Relaxed structures: GeSiO4

Films of GeSiO4 with (001) faces were cut to different thicknesses. Each has the bulk's composition, and bare surfaces. Indices refer to the conventional cell of the ordered crystal (P21). On the tetragonal axes of the simpler crystal in which Si and Ge aren't told apart, (001) is of the type {001}. The in-plane lattice was held at the bulk's, and all atoms relaxed.

GeSiO4 (P21), relaxed in r2SCAN (VASP):
{"group": "P2_1", "cell": {"a": 4.972, "b": 5.005, "c": 6.967, "beta": 90.16}, "sites": [["Ge", "2a", 0.0682, 0.1892, 0.1285], ["O", "2a", 0.0222, 0.848, 0.0855], ["O", "2a", 0.1139, 0.7859, 0.6705], ["O", "2a", 0.4049, 0.2468, 0.1829], ["O", "2a", 0.4885, 0.116, 0.552], ["Si", "2a", 0.4311, 0.8141, 0.6211]]}

The (001) surface of GeSiO4 (P21), 7.0 Å film, relaxed in r2SCAN (VASP):
12
Lattice="4.9713 0 0 0 5.004 0 0 0 18.8406" pbc="T T F"
O 4.804 4.302 6.215
Ge 0.318 0.601 7.06
O 1.924 1.235 7.249
O 4.368 1.559 8.197
Si 2.786 1.65 8.56
O 2.495 3.162 9.041
O 2.451 0.66 9.799
Si 2.16 4.152 10.281
O 0.577 4.061 10.643
O 3.021 3.737 11.591
Ge 4.628 3.103 11.78
O 0.142 1.8 12.626

The (001) surface of GeSiO4 (P21), 14.1 Å film, relaxed in r2SCAN (VASP):
24
Lattice="4.9713 0 0 0 5.004 0 0 0 25.8761" pbc="T T F"
O 4.797 4.265 6.208
Ge 0.304 0.562 7.062
O 1.907 1.205 7.257
O 4.351 1.509 8.203
Si 2.772 1.608 8.57
O 2.484 3.116 9.063
O 2.42 0.615 9.802
Si 2.123 4.109 10.282
O 0.543 3.992 10.637
O 2.935 3.756 11.642
Ge 4.609 3.495 12.037
O 4.858 1.792 12.345
O 0.063 4.294 13.531
Ge 0.311 0.993 13.84
O 1.985 1.254 14.234
O 4.378 1.49 15.239
Si 2.798 1.607 15.594
O 2.501 3.117 16.074
O 2.437 0.615 16.813
Si 2.148 4.11 17.306
O 0.569 4.011 17.673
O 3.013 3.707 18.619
Ge 4.617 3.064 18.814
O 0.123 1.763 19.668

The (001) surface of GeSiO4 (P21), 21.1 Å film, relaxed in r2SCAN (VASP):
36
Lattice="4.9713 0 0 0 5.004 0 0 0 32.9116" pbc="T T F"
O 4.815 4.235 6.269
Ge 0.321 0.545 7.103
O 1.923 1.196 7.284
O 4.366 1.497 8.238
Si 2.786 1.599 8.598
O 2.498 3.108 9.089
O 2.424 0.606 9.829
Si 2.129 4.099 10.306
O 0.548 3.977 10.656
O 2.939 3.749 11.668
Ge 4.613 3.48 12.055
O 4.85 1.775 12.36
O 0.074 4.277 13.549
Ge 0.309 0.979 13.855
O 1.981 1.257 14.243
O 4.37 1.462 15.255
Si 2.793 1.593 15.608
O 2.497 3.099 16.098
O 2.398 0.597 16.814
Si 2.103 4.095 17.303
O 0.525 3.964 17.656
O 2.914 3.759 18.669
Ge 4.586 3.481 19.057
O 4.821 1.775 19.362
O 0.045 4.277 20.551
Ge 0.282 0.978 20.856
O 1.956 1.247 21.244
O 4.347 1.475 22.255
Si 2.766 1.597 22.606
O 2.471 3.108 23.083
O 2.397 0.606 23.822
Si 2.109 4.101 24.313
O 0.529 3.999 24.674
O 2.972 3.698 25.628
Ge 4.574 3.047 25.809
O 0.08 1.733 26.642
